Relaxed structures from a DFT study of interstitial B in HfSiO4 (I41/amd)

They can include metastable forms and reference structures, such as a clean host or a free molecule. Learned potentials proposed many of the starting structures, and made any amorphous part.

A periodic cell (BHf16O64Si16, charge -3), relaxed in r2SCAN:
97
Lattice="6.5812 -6.5812 5.9708 6.5812 6.5812 5.9708 -6.5812 -6.5812 5.9708" pbc="T T T"
O -1.19 -1.611 2.664
O 1.241 -1.612 2.677
Si 0.02 -1.627 3.743
Hf 3.324 1.718 3.72
O 3.286 -2.767 4.192
O 3.333 -0.364 4.166
O 0.028 -2.837 4.83
O 0.015 -0.414 4.806
Hf 0.003 -4.914 5.25
Si 3.329 -1.556 5.262
O -4.486 -4.913 5.627
O 2.153 1.698 5.605
O 4.57 1.687 5.633
O -2.047 -4.889 5.691
O 2.04 -4.873 5.766
O 4.475 -4.836 5.779
O 2.108 -1.606 6.332
O 4.541 -1.587 6.338
Si -3.313 -4.883 6.743
Hf 0.033 -1.588 6.739
Hf 6.668 -1.647 6.726
Si 3.356 1.696 6.706
Hf 6.627 4.979 6.735
Si 3.261 -4.878 6.838
O 6.48 0.468 7.136
O 0.022 -6.129 7.157
O 6.553 -6.126 7.164
O 0.017 -3.682 7.159
O 6.511 -3.626 7.239
O 6.619 2.898 7.175
O -3.286 -6.13 7.803
O -3.24 -3.68 7.846
O 3.335 0.483 7.798
O 3.386 2.93 7.756
O 3.289 -6.118 7.872
O 3.28 -3.657 7.889
Hf -3.27 -8.258 8.224
Hf 3.321 -8.193 8.239
Si 0.024 -4.906 8.229
Si 6.567 -4.895 8.214
Hf 3.338 -1.585 8.241
Si 6.598 1.657 8.23
O -1.186 -8.194 8.63
O -1.168 -1.638 8.644
O 1.258 -1.611 8.649
O 7.816 -1.639 8.634
O 1.242 -8.239 8.653
O 5.38 -1.551 8.66
O -1.18 -4.932 9.307
O 1.248 -4.906 9.294
O 5.372 -4.927 9.34
O 7.802 -4.913 9.292
O 7.787 1.616 9.335
O 5.388 1.686 9.324
Si 0.019 -8.22 9.727
Si 0.039 -1.615 9.73
Si 6.609 -1.606 9.709
Hf 3.308 -4.884 9.834
Hf 3.33 1.697 9.756
Hf 9.896 1.745 9.897
O 3.446 -9.398 10.082
O 3.371 -2.791 10.132
O 3.233 -6.992 10.178
O 9.91 -2.831 10.166
O 3.331 -0.384 10.155
O 9.745 -0.394 10.159
O -0.058 -9.413 10.807
O 0.086 -6.985 10.79
O -0.004 -2.862 10.787
O 6.592 -2.827 10.772
O 6.607 -0.407 10.816
O 0.192 -0.5 10.897
Hf -0.171 -11.563 10.994
Si 3.289 -8.239 11.224
Hf 0.086 -4.903 11.225
Hf 6.622 -4.913 11.195
Si 3.328 -1.607 11.23
Si 9.878 -1.61 11.215
O 2.137 -4.685 11.576
O 4.532 -4.975 11.686
O 2.064 -8.634 12.186
O 4.531 -8.151 12.285
O 2.127 -1.634 12.319
O 4.547 -1.632 12.305
O 8.682 -1.609 12.32
O 11.116 -1.55 12.274
Hf 6.618 -1.641 12.703
Si 3.305 -5.078 12.833
O 6.873 -6.118 12.991
O 6.753 -3.684 13.012
O 2.486 -6.482 13.096
O 3.174 -3.73 13.816
Si 6.772 -4.908 14.129
Hf 3.314 -8.005 14.151
O 4.269 -5.853 14.211
B 5.295 -5.307 15.117
O 7.98 -4.754 15.203

A periodic cell (BHf42O168Si42, charge +3), relaxed in r2SCAN:
253
Lattice="-13.1625 0 5.9708 -6.5812 -13.1625 0 3.2906 3.2906 14.927" pbc="T T T"
O -4.502 -8.258 0.333
Si -3.277 -4.934 0.741
O -6.618 -10.292 1.127
O -6.287 -12.78 1.327
O -9.85 -12.739 1.839
O -3.281 -6.154 1.82
O -3.269 -3.717 1.822
Si -6.696 -11.406 2.238
Si -6.572 -4.925 2.244
Hf -3.313 -1.652 2.246
O -5.357 -8.251 2.639
O -7.787 -8.241 2.65
O -1.134 -1.641 2.594
O -5.359 -1.642 2.664
O -11.965 -11.527 3.326
O -7.785 -4.94 3.326
O -5.353 -4.934 3.32
O -7.809 -11.483 3.351
Hf -9.932 -11.512 3.739
Si -6.57 -8.243 3.728
Hf -9.861 -4.951 3.727
Hf -3.281 -4.931 3.73
Si -6.582 -1.65 3.736
O -9.875 -9.457 4.145
O -9.864 -7.023 4.144
O -3.291 -7.004 4.132
O -3.251 -2.85 4.129
O -3.249 -0.429 4.143
O -9.868 -2.873 4.153
O -13.176 -9.466 4.816
O -6.525 -9.507 4.761
O -13.164 -7.039 4.812
O -6.573 -7.04 4.818
O -6.576 -2.866 4.817
O -6.58 -0.439 4.823
O -0.08 -0.383 4.849
Hf -13.177 -11.532 5.242
Si -9.868 -8.24 5.225
Hf -13.154 -4.992 5.195
Hf -6.569 -4.946 5.22
Si -9.9 -1.669 5.241
Si -3.256 -1.647 5.225
Hf -6.651 -11.51 5.348
O -11.109 -11.534 5.64
O -17.724 -11.431 5.598
O -11.088 -4.961 5.639
O -8.648 -4.954 5.639
O -4.495 -4.926 5.629
O -2.061 -4.922 5.625
O -15.271 -11.608 5.705
O -8.684 -11.512 5.659
O -15.243 -8.258 6.316
O -8.643 -8.258 6.295
O -11.085 -8.243 6.304
O -4.513 -8.217 6.303
O -11.116 -1.75 6.338
O -2.039 -1.663 6.302
O -8.669 -1.641 6.33
O -4.479 -1.649 6.293
Hf -13.232 -1.767 6.607
Si -16.536 -11.482 6.681
Si -9.906 -11.529 6.735
Hf -13.155 -8.245 6.721
Hf -6.581 -8.206 6.731
Si -9.867 -4.991 6.706
Si -3.277 -4.928 6.709
Hf -6.524 -1.659 6.697
O -13.173 -10.319 7.136
O -6.594 -10.304 7.145
O -13.166 -6.163 7.118
O -6.577 -6.15 7.126
O -6.58 -3.719 7.128
O -6.571 0.408 7.141
O -13.111 -3.72 7.153
O 0.001 0.44 7.161
O -10.318 0.332 7.689
O -9.892 -10.314 7.808
O -9.863 -6.185 7.8
O -3.283 -6.146 7.784
O -9.867 -3.77 7.801
O -3.278 -3.715 7.792
O -3.295 0.415 7.802
O -16.464 -10.381 7.855
Si -13.146 -11.534 8.212
Hf -9.875 -8.251 8.213
Hf -16.444 -8.202 8.197
Hf -3.292 -8.213 8.2
Si -13.148 -4.966 8.212
Si -6.575 -4.935 8.21
Hf -9.712 -1.804 8.21
Hf -3.261 -1.653 8.219
B -11.688 0.166 8.21
Si -0.002 1.653 8.248
O -14.385 -8.246 8.627
O -11.952 -8.24 8.621
O -7.8 -8.229 8.62
O -5.372 -8.223 8.618
O -5.333 -1.651 8.615
O -7.745 -1.65 8.618
O -1.19 -1.648 8.623
O -11.848 -1.205 8.728
O -18.484 -11.815 9.123
O -14.391 -11.566 9.269
O -11.952 -11.519 9.307
O -11.926 -4.96 9.282
O -14.364 -4.939 9.284
O -7.796 -4.932 9.285
O -5.36 -4.936 9.287
O -1.223 1.65 9.308
O 1.22 1.654 9.306
Si -13.164 -8.239 9.705
Si -6.586 -8.225 9.703
Hf -9.857 -4.99 9.726
Hf -3.281 -4.924 9.687
Si -13.195 -1.575 9.74
Si -6.525 -1.645 9.714
Si 0.024 -1.647 9.709
Hf -3.289 1.637 9.715
Hf -16.34 -11.445 9.815
O -9.874 -9.455 10.122
O -16.461 -9.426 10.132
O -9.872 -7.029 10.121
O -3.298 -6.999 10.094
O -3.272 -2.856 10.114
O -9.871 -2.846 10.091
O -9.768 -0.4 10.082
O -3.275 -0.429 10.12
O -13.067 -2.84 10.715
O -13.175 -9.459 10.782
O -6.585 -9.439 10.786
O -13.159 -7.018 10.78
O -6.588 -7.01 10.784
O -6.564 -2.863 10.781
O -6.558 -0.424 10.782
O 0.021 -0.428 10.784
Si -16.455 -8.194 11.205
Si -9.878 -8.243 11.204
Si -3.305 -8.22 11.154
Hf -13.149 -4.953 11.183
Hf -6.568 -4.937 11.195
Si -9.842 -1.616 11.179
Si -3.275 -1.644 11.199
Hf -6.536 1.64 11.227
Hf -0.006 1.644 11.205
O -17.671 -11.516 11.578
O -15.235 -11.482 11.631
O -11.075 -4.942 11.6
O -8.649 -4.943 11.605
O -4.498 -4.916 11.597
O -2.061 -4.928 11.599
O -4.496 1.646 11.62
O -2.071 1.649 11.618
O 2.07 1.669 11.611
O -11.08 -1.596 12.235
O -15.238 -8.217 12.275
O -11.092 -8.236 12.282
O -8.66 -8.232 12.281
O -4.51 -8.213 12.257
O -8.639 -1.645 12.268
O -4.494 -1.642 12.277
O -2.061 -1.641 12.279
Si -16.473 -11.51 12.703
Hf -13.16 -8.227 12.693
Hf -6.608 -8.229 12.675
Si -9.863 -4.938 12.69
Si -3.281 -4.901 12.668
Hf -13.138 -1.654 12.717
Hf -6.562 -1.654 12.695
Hf 0.007 -1.653 12.687
Si -3.28 1.652 12.701
O -13.153 -10.306 13.106
O -6.589 -10.297 13.103
O -6.558 -6.166 13.11
O -13.154 -6.15 13.088
O -13.146 -3.719 13.073
O -6.577 -3.728 13.098
O -6.578 0.429 13.103
O -0.004 0.427 13.103
O -3.297 -6.127 13.742
O -16.48 -10.293 13.766
O -9.867 -10.296 13.78
O -9.864 -6.153 13.771
O -9.87 -3.713 13.756
O -3.276 -3.705 13.77
O -9.881 0.43 13.764
O -3.285 0.436 13.777
Hf -3.306 -8.157 14.055
Hf -9.875 -8.224 14.191
Si -13.153 -4.933 14.169
Si -6.576 -4.941 14.181
Hf -9.85 -1.65 14.177
Hf -3.279 -1.626 14.179
Si -6.582 1.642 14.189
Si -0.031 1.646 14.172
O -5.307 -8.281 14.643
O -14.381 -8.235 14.59
O -11.947 -8.232 14.595
O -7.775 -8.23 14.589
O -11.929 -1.648 14.584
O -7.786 -1.646 14.592
O -5.354 -1.647 14.595
O -1.203 -1.644 14.593
O -14.369 -4.929 15.248
O 1.202 1.65 15.246
O -11.939 -4.931 15.252
O -7.79 -4.941 15.263
O -5.356 -4.934 15.26
O -7.801 1.642 15.264
O -5.37 1.641 15.273
O -1.22 1.65 15.276
Si -13.165 -8.235 15.669
Si -6.571 -8.237 15.676
Hf -9.867 -4.938 15.671
Hf -3.294 -4.877 15.66
Si -6.571 -1.649 15.675
Hf -9.87 1.643 15.675
Hf -3.301 1.65 15.678
O -16.463 -9.444 16.07
O -9.881 -9.445 16.096
O -9.881 -7.014 16.093
O -9.859 -2.864 16.077
O -3.278 -2.852 16.091
O -9.865 -0.429 16.088
O -3.285 -0.42 16.093
O -13.166 -9.447 16.763
O -13.165 -7.019 16.752
O -6.571 -7.021 16.757
O -13.144 -2.863 16.756
O -6.57 -2.865 16.756
O -6.579 -0.434 16.759
Si -9.892 -8.229 17.172
Hf -13.152 -4.937 17.154
Hf -6.584 -4.936 17.165
Si -9.863 -1.652 17.16
Hf -6.581 1.633 17.172
O -8.651 -4.954 17.582
O -11.085 -4.949 17.573
O -8.655 1.655 17.587
O -4.512 1.651 17.592
O -15.255 -8.223 18.212
O -11.077 -1.664 18.245
O -8.651 -1.657 18.248
O -11.1 -8.238 18.271
Hf -13.168 -8.235 18.626
Si -9.878 1.662 18.648
Si -9.872 -4.963 18.654
O -13.145 -6.174 19.072
O -13.154 -3.729 19.075
O -6.631 2.86 19.112
O -9.905 0.421 19.718
O -9.874 2.86 19.771
Si -13.157 -4.95 20.144
O -11.924 -1.639 20.568

A periodic cell (BHf42O168Si42, charge +1), relaxed in r2SCAN:
253
Lattice="-13.1625 0 5.9708 -6.5812 -13.1625 0 3.2906 3.2906 14.927" pbc="T T T"
O -4.506 -8.261 0.354
Si -3.286 -4.942 0.741
O -6.541 -10.407 1.183
O -9.839 -12.742 1.837
O -3.29 -6.155 1.826
O -3.282 -3.72 1.817
Si -6.579 -4.951 2.238
Hf -3.303 -1.646 2.233
Si -6.358 -11.358 2.506
O -1.199 -1.618 2.58
O -7.792 -8.238 2.656
O -5.363 -8.241 2.701
O -5.366 -1.651 2.659
O -11.933 -11.527 3.326
O -7.797 -4.941 3.317
O -5.361 -4.917 3.317
O -7.732 -11.452 3.391
Hf -9.839 -11.51 3.741
O -5.311 -10.905 3.669
Hf -9.866 -4.951 3.719
Hf -3.295 -4.916 3.729
Si -6.587 -1.643 3.73
Si -6.601 -8.194 3.766
O -9.868 -7.018 4.149
O -9.828 -2.88 4.118
O -3.276 -2.846 4.131
O -3.267 -0.422 4.143
O -9.871 -9.445 4.161
O -3.298 -6.973 4.155
O -13.184 -9.475 4.817
O -13.174 -7.055 4.809
O -6.577 -6.952 4.812
O -6.595 -2.851 4.819
O -6.579 -0.433 4.818
O -0.026 -0.338 4.822
O -6.731 -9.329 4.93
Hf -13.167 -11.534 5.241
Si -9.883 -8.227 5.239
Hf -13.161 -5.022 5.201
Hf -6.582 -4.915 5.228
Si -9.888 -1.688 5.219
Si -3.276 -1.638 5.222
Hf -6.599 -11.413 5.337
O -11.105 -11.526 5.645
O -17.666 -11.357 5.55
O -11.093 -4.961 5.634
O -8.659 -4.933 5.646
O -4.506 -4.908 5.64
O -2.07 -4.909 5.633
O -15.256 -11.612 5.723
O -8.679 -11.5 5.667
O -15.247 -8.245 6.319
O -11.11 -8.24 6.306
O -8.691 -8.186 6.347
O -4.514 -8.216 6.307
O -11.09 -1.869 6.29
O -8.676 -1.601 6.325
O -4.494 -1.642 6.298
O -2.057 -1.647 6.295
Hf -13.257 -1.808 6.495
Si -16.538 -11.468 6.697
Si -9.9 -11.518 6.734
Hf -13.172 -8.257 6.727
Hf -6.606 -8.176 6.748
Si -9.88 -4.961 6.714
Si -3.287 -4.92 6.717
Hf -6.556 -1.639 6.707
O -12.731 0.116 6.708
O -13.181 -10.315 7.144
O -13.17 -6.183 7.127
O -6.583 -6.119 7.138
O -13.129 -3.758 7.131
O -6.59 -3.695 7.144
O -6.572 0.416 7.146
O -6.605 -10.273 7.179
O -0.03 0.443 7.158
O -10.413 0.403 7.694
O -9.9 -10.305 7.816
O -9.888 -6.158 7.812
O -3.296 -6.138 7.797
O -9.868 -3.744 7.811
O -3.29 -3.709 7.8
O -3.309 0.425 7.81
O -16.451 -10.34 7.852
B -12.003 0.2 7.904
Si -13.189 -11.529 8.223
Si -6.602 -11.509 8.235
Hf -16.451 -8.213 8.226
Hf -9.885 -8.234 8.223
Hf -3.293 -8.219 8.221
Si -13.159 -4.972 8.21
Si -6.582 -4.912 8.224
Hf -9.813 -1.729 8.185
Hf -3.281 -1.648 8.22
O -14.382 -8.218 8.625
O -11.955 -8.234 8.634
O -7.809 -8.211 8.64
O -5.369 -8.206 8.633
O -1.213 -1.653 8.615
O -7.801 -1.629 8.624
O -5.366 -1.647 8.619
O -11.962 -1.222 8.571
O -14.431 -11.561 9.271
O -11.978 -11.512 9.309
O -11.942 -4.953 9.285
O -14.376 -4.937 9.285
O -7.804 -4.92 9.296
O -5.365 -4.926 9.3
O -1.236 1.647 9.309
O 1.21 1.643 9.275
Si -13.171 -8.223 9.713
Si -6.585 -8.222 9.712
Hf -9.869 -4.959 9.717
Hf -3.286 -4.939 9.706
Si 0.001 -1.658 9.696
Si -6.573 -1.641 9.707
Si -13.211 -1.516 9.684
Hf -3.31 1.64 9.714
Hf -16.456 -11.415 9.848
O -9.879 -9.45 10.129
O -9.876 -7.017 10.13
O -3.287 -7.021 10.106
O -3.288 -2.868 10.118
O -9.927 -2.822 10.076
O -9.859 -0.385 10.073
O -3.297 -0.437 10.123
O -16.341 -9.384 10.161
O -13.092 -2.791 10.685
O -13.184 -9.441 10.791
O -6.583 -9.446 10.78
O -13.165 -6.999 10.786
O -6.594 -7.008 10.793
O -6.586 -2.862 10.778
O -6.579 -0.426 10.783
O -0.012 -0.445 10.774
Si -16.439 -8.167 11.227
Si -9.874 -8.236 11.21
Si -3.306 -8.24 11.183
Hf -13.161 -4.914 11.176
Hf -6.574 -4.941 11.205
Si -3.293 -1.656 11.201
Si -9.878 -1.6 11.169
Hf -6.571 1.645 11.208
Hf -0.025 1.631 11.178
O -15.228 -11.494 11.639
O -4.502 -4.951 11.616
O -2.072 -4.965 11.616
O -11.087 -4.932 11.599
O -8.66 -4.935 11.603
O -4.516 1.639 11.615
O -2.094 1.633 11.611
O -17.652 -11.563 11.716
O -8.659 -1.642 12.245
O -15.234 -8.171 12.312
O -11.091 -8.23 12.285
O -8.657 -8.236 12.288
O -4.521 -8.205 12.26
O -4.512 -1.663 12.277
O -2.079 -1.665 12.281
O -11.087 -1.596 12.258
Hf -13.161 -8.216 12.704
Hf -6.583 -8.237 12.69
Si -3.289 -4.964 12.701
Si -9.874 -4.944 12.686
Hf -6.584 -1.654 12.688
Hf -0.005 -1.662 12.679
Hf -13.151 -1.614 12.68
Si -9.839 1.638 12.749
Si -3.301 1.633 12.698
O -13.153 -10.301 13.104
O -6.604 -10.317 13.079
O -6.579 -6.166 13.111
O -13.159 -6.134 13.089
O -13.158 -3.701 13.064
O -6.579 -3.733 13.101
O -6.582 0.426 13.1
O -0.034 0.41 13.086
O -16.43 -10.295 13.795
O -9.882 -10.311 13.774
O -9.871 -6.161 13.767
O -3.301 -6.18 13.788
O -9.875 -3.725 13.755
O -3.284 -3.749 13.783
O -9.816 0.414 13.804
O -3.302 0.413 13.77
Hf -3.281 -8.278 14.133
Hf -9.866 -8.238 14.194
Si -13.162 -4.915 14.164
Si -6.578 -4.947 14.187
Hf -9.866 -1.666 14.179
Hf -3.29 -1.669 14.185
Si -6.579 1.643 14.18
Si -0.059 1.631 14.152
O -5.33 -8.278 14.61
O -14.376 -8.231 14.606
O -11.943 -8.228 14.599
O -7.776 -8.236 14.607
O -11.945 -1.653 14.582
O -7.794 -1.671 14.579
O -5.363 -1.663 14.591
O -1.213 -1.655 14.593
O -14.377 -4.923 15.249
O -11.947 -4.927 15.246
O 1.165 1.613 15.22
O -5.361 -4.957 15.268
O -7.795 -4.948 15.266
O -7.79 1.645 15.26
O -5.367 1.633 15.263
O -1.245 1.647 15.259
Si -13.158 -8.237 15.679
Si -6.551 -8.238 15.682
Hf -9.874 -4.956 15.668
Hf -3.292 -4.982 15.693
Si -6.582 -1.665 15.666
Hf -9.874 1.617 15.657
Hf -3.307 1.632 15.676
O -16.475 -9.464 16.092
O -9.872 -9.454 16.097
O -9.875 -7.027 16.096
O -9.866 -2.896 16.073
O -3.28 -2.888 16.095
O -9.866 -0.472 16.077
O -3.295 -0.446 16.084
O -13.166 -2.874 16.749
O -6.589 -0.447 16.741
O -13.156 -9.454 16.762
O -13.16 -7.02 16.758
O -6.554 -7.022 16.764
O -6.577 -2.879 16.75
Si -9.866 -8.241 17.182
Hf -13.161 -4.944 17.161
Hf -6.582 -4.949 17.173
Si -9.872 -1.686 17.156
Hf -6.585 1.627 17.156
O -11.121 1.525 17.488
O -8.665 1.576 17.536
O -11.089 -4.958 17.569
O -8.654 -4.967 17.586
O -4.512 1.65 17.581
O -15.247 -8.255 18.226
O -11.092 -1.704 18.233
O -8.657 -1.694 18.24
O -11.085 -8.245 18.273
Hf -13.167 -8.234 18.647
Si -9.918 1.562 18.553
Si -9.879 -4.98 18.653
O -13.125 -6.157 19.065
O -13.174 -3.732 19.081
O -6.649 2.846 19.096
O -9.915 0.345 19.649
O -10.03 2.796 19.553
Si -13.167 -4.951 20.157
O -11.937 -1.655 20.563

A periodic cell (BHf42O168Si42, charge -1), relaxed in r2SCAN:
253
Lattice="-13.1625 0 5.9708 -6.5812 -13.1625 0 3.2906 3.2906 14.927" pbc="T T T"
O -4.506 -8.223 0.334
O -6.552 -13.039 0.578
Si -3.295 -4.959 0.738
O -6.584 -10.284 1.149
O -9.749 -12.731 1.846
O -3.287 -6.172 1.819
O -3.336 -3.751 1.822
B -0.014 0.13 1.93
Si -6.581 -4.929 2.238
Hf -3.283 -1.683 2.242
Si -6.594 -11.241 2.454
O -5.369 -1.634 2.648
O -7.796 -8.217 2.676
O -5.366 -8.217 2.673
O -1.316 -2.054 2.728
O -11.941 -11.524 3.318
O -7.8 -4.92 3.313
O -5.37 -4.934 3.32
O -5.342 -11.152 3.49
O -7.835 -11.137 3.5
Hf -9.867 -4.933 3.726
Hf -3.298 -4.931 3.73
Si -6.586 -1.639 3.728
Hf -9.87 -11.5 3.767
Si -6.58 -8.182 3.759
O -9.874 -7.004 4.15
O -9.864 -2.867 4.142
O -3.257 -0.433 4.137
O -9.929 -9.429 4.159
O -3.295 -6.999 4.15
O -3.389 -2.877 4.17
O -13.168 -9.46 4.804
O -13.163 -7.025 4.798
O -6.584 -6.952 4.815
O -6.587 -2.851 4.811
O -6.586 -0.424 4.809
O -0.007 -0.356 4.779
O -6.577 -9.342 4.907
Hf -13.181 -11.529 5.23
Si -9.886 -8.215 5.236
Hf -13.162 -4.964 5.194
Hf -6.58 -4.913 5.227
Si -9.895 -1.654 5.227
Si -3.308 -1.645 5.224
Hf -6.588 -11.443 5.308
O -17.676 -11.487 5.601
O -11.108 -11.526 5.65
O -11.086 -4.954 5.632
O -8.654 -4.94 5.632
O -4.513 -4.938 5.641
O -2.075 -4.904 5.627
O -15.252 -11.546 5.658
O -8.678 -11.531 5.696
O -15.239 -8.242 6.303
O -11.099 -8.229 6.316
O -8.669 -8.213 6.316
O -4.497 -8.209 6.316
O -11.093 -1.716 6.321
O -8.665 -1.625 6.298
O -4.522 -1.616 6.309
O -2.095 -1.637 6.305
Si -16.493 -11.521 6.718
Si -9.905 -11.522 6.745
Hf -13.168 -8.269 6.717
Hf -6.583 -8.192 6.735
Si -9.867 -4.953 6.713
Si -3.288 -4.922 6.708
Hf -6.59 -1.64 6.721
Hf -13.16 -1.896 6.859
O -13.169 -10.322 7.135
O -13.163 -6.261 7.146
O -6.585 -6.134 7.139
O -13.16 -3.911 7.076
O -6.585 -3.706 7.136
O -6.59 0.42 7.14
O -0.012 0.439 7.138
O -6.595 -10.284 7.163
O -16.459 -10.302 7.797
O -9.898 -10.3 7.816
O -9.876 -6.165 7.797
O -3.279 -6.139 7.78
O -9.827 -3.748 7.8
O -3.298 -3.71 7.792
O -9.996 0.431 7.811
O -3.325 0.432 7.827
Si -13.174 -11.529 8.222
Hf -16.45 -8.234 8.22
Hf -9.878 -8.229 8.222
Hf -3.282 -8.217 8.205
Si -13.162 -5.055 8.223
Si -6.58 -4.921 8.217
Hf -9.879 -1.681 8.212
Hf -3.289 -1.639 8.211
Si -0.011 1.644 8.224
O -11.944 -8.251 8.64
O -14.38 -8.247 8.631
O -7.799 -8.228 8.63
O -5.365 -8.215 8.628
O -7.797 -1.638 8.622
O -5.366 -1.646 8.629
O -1.224 -1.645 8.613
O -11.853 -2.033 8.695
O -14.395 -11.524 9.291
O -11.959 -11.516 9.302
O -14.38 -4.978 9.289
O -11.943 -4.976 9.291
O -7.792 -4.934 9.297
O -5.36 -4.925 9.288
O -1.225 1.644 9.301
O 1.218 1.648 9.276
Si -13.169 -1.517 9.566
Hf -16.468 -11.499 9.735
Si -13.164 -8.221 9.713
Si -6.581 -8.225 9.708
Hf -9.863 -4.934 9.707
Hf -3.285 -4.929 9.688
Si -6.583 -1.644 9.705
Si -0.003 -1.648 9.683
Hf -3.295 1.647 9.719
O -16.408 -9.428 10.133
O -9.86 -9.443 10.131
O -9.861 -7.01 10.123
O -3.284 -7.001 10.056
O -9.783 -2.88 10.143
O -3.291 -2.856 10.113
O -9.91 -0.433 10.107
O -3.292 -0.422 10.126
O -13.164 -9.439 10.792
O -6.568 -9.443 10.787
O -13.162 -6.997 10.784
O -6.609 -7.001 10.776
O -6.582 -2.86 10.786
O -13.162 -2.765 10.791
O -6.582 -0.426 10.783
O -0.013 -0.437 10.772
Hf -13.159 -11.512 11.201
Si -16.443 -8.21 11.205
Si -9.858 -8.223 11.205
Si -3.288 -8.197 11.162
Hf -13.161 -4.851 11.178
Hf -6.578 -4.937 11.199
Si -9.862 -1.646 11.193
Si -3.291 -1.643 11.195
Hf 0.017 1.633 11.19
O -15.227 -11.52 11.614
O -8.648 -4.953 11.616
O -11.084 -4.92 11.605
O -4.503 -4.925 11.599
O -2.071 -4.925 11.597
O -4.5 1.65 11.614
O -2.065 1.649 11.617
O -17.661 -11.53 11.661
O -4.531 -8.066 12.198
O -15.228 -8.208 12.284
O -11.076 -8.221 12.28
O -8.643 -8.228 12.288
O -11.074 -1.639 12.275
O -8.647 -1.621 12.277
O -4.507 -1.64 12.274
O -2.074 -1.644 12.272
Hf -13.165 -1.633 12.621
Hf -13.153 -8.202 12.682
Hf -6.564 -8.223 12.687
Si -9.869 -4.938 12.686
Si -3.287 -4.917 12.679
Hf -6.581 -1.642 12.688
Hf -0.003 -1.649 12.674
Si -9.85 1.645 12.707
Si -3.281 1.649 12.692
O -13.146 -10.292 13.095
O -6.529 -10.312 13.099
O -13.156 -6.134 13.091
O -6.586 -6.148 13.105
O -13.162 -3.701 13.091
O -6.575 -3.718 13.103
O -6.564 0.434 13.097
O -0.001 0.419 13.101
O -16.432 -10.295 13.774
O -9.864 -10.297 13.771
O -9.87 -6.155 13.768
O -3.288 -6.114 13.773
O -9.862 -3.723 13.764
O -3.289 -3.698 13.757
O -9.844 0.429 13.781
O -3.283 0.432 13.769
Hf -3.286 -8.228 14.053
Hf -9.857 -8.227 14.188
Si -13.158 -4.921 14.169
Si -6.579 -4.933 14.184
Hf -9.877 -1.65 14.174
Hf -3.289 -1.64 14.178
Si 0.028 1.634 14.185
Si -6.562 1.655 14.173
O -7.779 -8.254 14.617
O -14.365 -8.219 14.59
O -11.933 -8.228 14.59
O -5.351 -8.206 14.565
O -7.791 -1.656 14.59
O -1.217 -1.66 14.583
O -11.945 -1.648 14.582
O -5.36 -1.647 14.592
O -11.941 -4.923 15.249
O -7.781 1.653 15.241
O -14.373 -4.924 15.25
O -7.796 -4.936 15.262
O -5.364 -4.928 15.267
O -5.35 1.65 15.256
O 1.229 1.584 15.279
O -1.203 1.662 15.255
Si -13.15 -8.223 15.668
Si -6.54 -8.231 15.677
Hf -9.871 -4.941 15.668
Hf -3.288 -4.931 15.661
Si -6.577 -1.652 15.67
Hf -9.863 1.623 15.663
Hf -3.28 1.65 15.674
O -9.868 -0.465 16.05
O -16.449 -9.446 16.095
O -9.871 -9.442 16.09
O -9.868 -7.013 16.09
O -9.869 -2.881 16.086
O -3.291 -2.856 16.087
O -3.284 -0.423 16.085
O -13.123 -6.999 16.736
O -13.16 -2.862 16.743
O -6.568 -0.435 16.746
O -13.165 -9.439 16.751
O -6.578 -7.009 16.753
O -6.58 -2.866 16.753
Si -9.87 -8.227 17.171
Hf -13.16 -4.935 17.157
Hf -6.581 -4.94 17.175
Si -9.87 -1.655 17.152
Hf -6.59 1.638 17.152
O -11.092 1.506 17.506
O -8.644 1.513 17.505
O -11.088 -4.944 17.572
O -8.656 -4.944 17.574
O -4.511 1.651 17.578
O -15.205 -8.071 18.168
O -11.084 -1.649 18.236
O -8.657 -1.648 18.237
O -11.089 -8.232 18.251
Si -9.869 1.639 18.582
Hf -13.172 -8.221 18.651
Si -9.873 -4.952 18.651
O -13.148 -6.15 19.065
O -13.162 -3.722 19.067
O -6.629 2.854 19.068
O -16.457 -10.079 19.196
O -9.869 0.482 19.733
Si -13.162 -4.939 20.149
O -11.948 -1.667 20.555
